Relaxed structures: HfTiS2Se2

One point defect at a time was put into HfTiS2Se2: Se-on-S antisite (next to 2 Hf and 1 Ti); S vacancy (next to 1 Hf and 2 Ti). The perfect cell has 24 atoms. Its lattice was held, and the atoms relaxed.

HfTiS2Se2 (Pm), relaxed in r2SCAN+D3(BJ) (VASP):
{"group": "Pm", "cell": {"a": 5.988, "b": 3.585, "c": 6.204, "beta": 90.72}, "sites": [["Hf", "1b", 0.0045, 0.5, 0.4925], ["S", "1a", 0.238, 0, 0.3279], ["S", "1b", 0.769, 0.5, 0.155], ["Se", "1a", 0.7382, 0, 0.6738], ["Se", "1b", 0.2555, 0.5, 0.8469], ["Ti", "1a", 0.9947, 0, 0.0039]]}

HfTiS2Se2 (Pm), relaxed in rev-vdW-DF2 (VASP):
{"group": "Pm", "cell": {"a": 5.958, "b": 3.572, "c": 6.184, "beta": 90.73}, "sites": [["Hf", "1b", 0.0052, 0.5, 0.492], ["S", "1a", 0.2433, 0, 0.3277], ["S", "1b", 0.7645, 0.5, 0.1547], ["Se", "1a", 0.7323, 0, 0.6743], ["Se", "1b", 0.261, 0.5, 0.8476], ["Ti", "1a", 0.9937, 0, 0.0037]]}

A neutral Se-on-S antisite (next to 2 Hf and 1 Ti) in HfTiS2Se2 (Pm), 24-atom cell, relaxed in r2SCAN+D3(BJ) (VASP):
24
Lattice="-5.9479 0 -6.1669 6.0271 0 -6.2417 5.9875 -7.1695 -0.0374" pbc="T T T"
S 4.682 -5.388 -11.472
S 1.481 -3.59 -10.383
Se 1.659 0 -10.38
Hf 6.049 -5.356 -9.378
Hf 0.061 -1.813 -9.341
Se 4.46 -3.573 -8.251
Se -1.521 0 -8.224
Se 1.572 -5.368 -7.175
Se 7.556 -5.377 -7.196
Se 1.568 -1.793 -7.159
Ti 0.009 -3.58 -6.179
Ti 5.996 -3.59 -6.216
Ti -0.004 0 -6.178
Ti 5.99 0 -6.227
S 4.631 -5.375 -5.276
S 4.642 -1.782 -5.268
S -1.356 -1.795 -5.239
S 1.442 -3.58 -4.179
S 1.444 0 -4.183
Hf 6.028 -5.381 -3.186
Hf 0.041 -1.788 -3.149
Se 4.421 -3.596 -2.047
Se -1.558 0 -2.018
Se 1.532 -1.802 -0.971

A neutral Se-on-S antisite (next to 2 Hf and 1 Ti) in HfTiS2Se2 (Pm), 24-atom cell, relaxed in rev-vdW-DF2 (VASP):
24
Lattice="-5.9179 0 -6.1459 5.998 0 -6.2215 5.958 -7.1436 -0.0378" pbc="T T T"
S 4.631 -5.368 -11.438
S 1.507 -3.574 -10.351
Se 1.687 0 -10.347
Hf 6.019 -5.337 -9.351
Hf 0.061 -1.807 -9.313
Se 4.403 -3.559 -8.221
Se -1.55 0 -8.192
Se 7.552 -5.358 -7.171
Se 1.598 -5.349 -7.146
Se 1.594 -1.786 -7.133
Ti 0.005 -3.564 -6.159
Ti 5.963 -3.58 -6.197
Ti -0.007 0 -6.157
Ti 5.951 0 -6.207
S 4.583 -5.355 -5.261
S 4.591 -1.776 -5.255
S -1.375 -1.788 -5.223
S 1.467 -3.569 -4.167
S 1.471 0 -4.172
Hf 6.005 -5.361 -3.178
Hf 0.047 -1.782 -3.14
Se 4.363 -3.585 -2.037
Se -1.585 0 -2.009
Se 1.558 -1.795 -0.962

A neutral S vacancy (next to 1 Hf and 2 Ti) in HfTiS2Se2 (Pm), 24-atom cell, relaxed in r2SCAN+D3(BJ) (VASP):
23
Lattice="-5.9479 0 -6.1669 6.0271 0 -6.2417 5.9875 -7.1695 -0.0374" pbc="T T T"
Ti 6.005 -7.1 -12.33
S 4.593 -5.377 -11.384
S 1.403 -3.637 -10.437
S 1.474 -0.004 -10.363
Hf 0.002 -1.85 -9.436
Hf 6.058 -5.377 -9.349
Se 4.489 -3.552 -8.2
Se -1.498 -0.032 -8.163
Se 1.642 -1.907 -7.27
Se 7.424 -5.377 -7.088
Se 1.688 -5.377 -7.04
Ti 6.169 -3.267 -6.382
Ti 0.181 -0.318 -6.345
Ti -0.022 -3.654 -6.088
S -1.399 -1.808 -5.278
S 4.589 -1.777 -5.316
S 7.35 -7.117 -4.27
S 1.435 -3.58 -4.159
Hf -0.038 -1.735 -3.232
Hf 6.21 -5.377 -2.894
Se 4.434 -7.089 -2.097
Se 4.434 -3.665 -2.097
Se 1.603 -1.678 -1.065

A neutral S vacancy (next to 1 Hf and 2 Ti) in HfTiS2Se2 (Pm), 24-atom cell, relaxed in rev-vdW-DF2 (VASP):
23
Lattice="-5.9179 0 -6.1459 5.998 0 -6.2215 5.958 -7.1436 -0.0378" pbc="T T T"
Ti 5.961 -7.08 -12.279
S 4.541 -5.358 -11.356
S 1.432 -3.624 -10.399
S 1.498 -0.005 -10.338
Hf 0.007 -1.845 -9.408
Hf 6.036 -5.358 -9.322
Se 4.437 -3.545 -8.169
Se -1.521 -0.027 -8.131
Se 1.657 -1.896 -7.237
Se 7.446 -5.358 -7.072
Se 1.704 -5.358 -7.003
Ti 6.139 -3.273 -6.362
Ti 0.181 -0.299 -6.325
Ti -0.037 -3.636 -6.058
S -1.419 -1.798 -5.272
S 4.539 -1.773 -5.31
S 7.35 -7.091 -4.253
S 1.458 -3.566 -4.154
Hf -0.033 -1.727 -3.224
Hf 6.172 -5.358 -2.881
Se 4.371 -7.069 -2.09
Se 4.371 -3.647 -2.09
Se 1.617 -1.675 -1.054
